Relaxed structures: PdSe2

One point defect at a time was put into PdSe2: Se vacancy; Pd-on-Se antisite; Se-on-Pd antisite. The perfect cell has 24 atoms. Its lattice was held, and the atoms relaxed.

A neutral Pd-on-Se antisite in PdSe2 (Pbca), 24-atom cell, relaxed in r2SCAN+rVV10:
24
Lattice="0 6.2038 6.2062 0 -6.2038 6.2062 6.2053 0 -6.2062" pbc="T T T"
Se 5.521 -0.691 -2.414
Se 2.504 -0.598 -0.598
Se 5.48 -2.355 0.655
Se 5.465 3.713 0.664
Pd 3.887 0.782 0.784
Se 2.413 -2.414 2.418
Se 0.747 0.654 2.377
Se 2.385 3.803 2.379
Pd 6.18 -3.128 3.077
Pd 6.197 3.094 3.095
Pd 3.069 -0.056 3.19
Se 3.767 2.363 3.716
Se 3.758 -3.828 3.85
Se 5.48 -0.717 3.804
Se 0.689 -3.787 5.516
Se 0.701 2.378 5.489
Se 2.469 -0.633 5.573
Pd 0.087 -0.034 6.15
Pd 3.047 -3.016 6.172
Pd 3.088 3.113 6.172
Pd 0.01 6.17 6.191
Se 3.841 0.739 6.945
Se 0.61 0.665 8.569
Pd 3.069 -0.015 9.32

A neutral Se-on-Pd antisite in PdSe2 (Pbca), 24-atom cell, relaxed in r2SCAN+rVV10:
24
Lattice="0 6.2038 6.2062 0 -6.2038 6.2062 6.2053 0 -6.2062" pbc="T T T"
Pd 3.103 0 -3.103
Se 5.517 -0.696 -2.411
Se 2.407 -0.693 -0.689
Pd 3.103 -3.102 0
Pd 0 0 0
Pd 3.103 3.102 0
Se 3.836 0.749 0.567
Se 5.508 -2.404 0.698
Se 5.521 3.785 0.684
Se 2.353 -2.534 2.37
Se 0.567 0.732 2.353
Se 2.41 3.79 2.407
Pd 0 -3.102 3.103
Se 3.103 0 3.103
Pd 0 3.102 3.103
Se 3.796 -3.79 3.799
Se 3.852 2.534 3.836
Se 5.638 -0.732 3.853
Se 0.684 -3.785 5.523
Se 0.698 2.404 5.508
Se 2.369 -0.749 5.639
Pd 0 0 6.206
Se 3.799 0.693 6.896
Se 0.689 0.696 8.617
